Relaxed structures: CrFePt6

Biaxial strain was applied to CrFePt6 in the (110) plane. Positive strain is tensile. Indices refer to the conventional cell of the ordered crystal (P4/mmm). On the cubic axes of the simpler crystal in which Fe and Cr aren't told apart, (110) is of the type {100}. The atoms and the rest of the lattice relaxed, so that the only stress is the imposed one.

CrFePt6 (P4/mmm), spin-polarized, relaxed in r2SCAN (VASP):
{"group": "P4/mmm", "cell": {"a": 5.506, "c": 3.905}, "sites": [["Cr", "1c", 0.5, 0.5, 0], ["Fe", "1a", 0, 0, 0], ["Pt", "2f", 0, 0.5, 0], ["Pt", "4k", 0.2486, 0.2486, 0.5]]}

CrFePt6 (P4/mmm), spin-polarized, relaxed in PBEsol (VASP):
{"group": "P4/mmm", "cell": {"a": 5.458, "c": 3.864}, "sites": [["Cr", "1c", 0.5, 0.5, 0], ["Fe", "1a", 0, 0, 0], ["Pt", "2f", 0, 0.5, 0], ["Pt", "4k", 0.2496, 0.2496, 0.5]]}

CrFePt6 (P4/mmm), -1.6% biaxial strain in the (110) plane, spin-polarized, relaxed in r2SCAN (VASP):
{"group": "Cmmm", "cell": {"a": 7.662, "b": 7.934, "c": 3.842}, "sites": [["Cr", "2b", 0, 0.5, 0], ["Fe", "2a", 0, 0, 0], ["Pt", "4e", 0.25, 0.25, 0], ["Pt", "4h", 0.2496, 0, 0.5], ["Pt", "4j", 0, 0.2472, 0.5]]}

CrFePt6 (P4/mmm), -1.6% biaxial strain in the (110) plane, spin-polarized, relaxed in PBEsol (VASP):
{"group": "Cmmm", "cell": {"a": 7.595, "b": 7.858, "c": 3.802}, "sites": [["Cr", "2b", 0, 0.5, 0], ["Fe", "2a", 0, 0, 0], ["Pt", "4e", 0.25, 0.25, 0], ["Pt", "4h", 0.2487, 0, 0.5], ["Pt", "4j", 0, 0.2504, 0.5]]}

CrFePt6 (P4/mmm), -0.8% biaxial strain in the (110) plane, spin-polarized, relaxed in r2SCAN (VASP):
{"group": "Cmmm", "cell": {"a": 7.724, "b": 7.861, "c": 3.873}, "sites": [["Cr", "2b", 0, 0.5, 0], ["Fe", "2a", 0, 0, 0], ["Pt", "4e", 0.25, 0.25, 0], ["Pt", "4h", 0.2493, 0, 0.5], ["Pt", "4j", 0, 0.2477, 0.5]]}

CrFePt6 (P4/mmm), -0.8% biaxial strain in the (110) plane, spin-polarized, relaxed in PBEsol (VASP):
{"group": "Cmmm", "cell": {"a": 7.657, "b": 7.789, "c": 3.833}, "sites": [["Cr", "2b", 0, 0.5, 0], ["Fe", "2a", 0, 0, 0], ["Pt", "4e", 0.25, 0.25, 0], ["Pt", "4h", 0.2492, 0, 0.5], ["Pt", "4j", 0, 0.25, 0.5]]}

CrFePt6 (P4/mmm), +0.8% biaxial strain in the (110) plane, spin-polarized, relaxed in r2SCAN (VASP):
{"group": "Cmmm", "cell": {"a": 7.712, "b": 7.849, "c": 3.936}, "sites": [["Cr", "2b", 0, 0.5, 0], ["Fe", "2a", 0, 0, 0], ["Pt", "4e", 0.25, 0.25, 0], ["Pt", "4h", 0.2493, 0, 0.5], ["Pt", "4j", 0, 0.2479, 0.5]]}

CrFePt6 (P4/mmm), +0.8% biaxial strain in the (110) plane, spin-polarized, relaxed in PBEsol (VASP):
{"group": "Cmmm", "cell": {"a": 7.648, "b": 7.78, "c": 3.894}, "sites": [["Cr", "2b", 0, 0.5, 0], ["Fe", "2a", 0, 0, 0], ["Pt", "4e", 0.25, 0.25, 0], ["Pt", "4h", 0.2493, 0, 0.5], ["Pt", "4j", 0, 0.2499, 0.5]]}

CrFePt6 (P4/mmm), +1.6% biaxial strain in the (110) plane, spin-polarized, relaxed in r2SCAN (VASP):
{"group": "Cmmm", "cell": {"a": 7.637, "b": 7.911, "c": 3.967}, "sites": [["Cr", "2b", 0, 0.5, 0], ["Fe", "2a", 0, 0, 0], ["Pt", "4e", 0.25, 0.25, 0], ["Pt", "4h", 0.2494, 0, 0.5], ["Pt", "4j", 0, 0.2479, 0.5]]}

CrFePt6 (P4/mmm), +1.6% biaxial strain in the (110) plane, spin-polarized, relaxed in PBEsol (VASP):
{"group": "Cmmm", "cell": {"a": 7.576, "b": 7.842, "c": 3.925}, "sites": [["Cr", "2b", 0, 0.5, 0], ["Fe", "2a", 0, 0, 0], ["Pt", "4e", 0.25, 0.25, 0], ["Pt", "4h", 0.249, 0, 0.5], ["Pt", "4j", 0, 0.2502, 0.5]]}

CrFePt6 (P4/mmm), +1.6% biaxial strain in the (110) plane, other dimensions held, spin-polarized, relaxed in r2SCAN (VASP):
{"group": "Cmmm", "cell": {"a": 7.787, "b": 7.911, "c": 3.967}, "sites": [["Cr", "2b", 0, 0.5, 0], ["Fe", "2a", 0, 0, 0], ["Pt", "4e", 0.25, 0.25, 0], ["Pt", "4h", 0.249, 0, 0.5], ["Pt", "4j", 0, 0.2477, 0.5]]}

CrFePt6 (P4/mmm), +1.6% biaxial strain in the (110) plane, other dimensions held, spin-polarized, relaxed in PBEsol (VASP):
{"group": "Cmmm", "cell": {"a": 7.719, "b": 7.842, "c": 3.925}, "sites": [["Cr", "2b", 0, 0.5, 0], ["Fe", "2a", 0, 0, 0], ["Pt", "4e", 0.25, 0.25, 0], ["Pt", "4h", 0.2493, 0, 0.5], ["Pt", "4j", 0, 0.2497, 0.5]]}
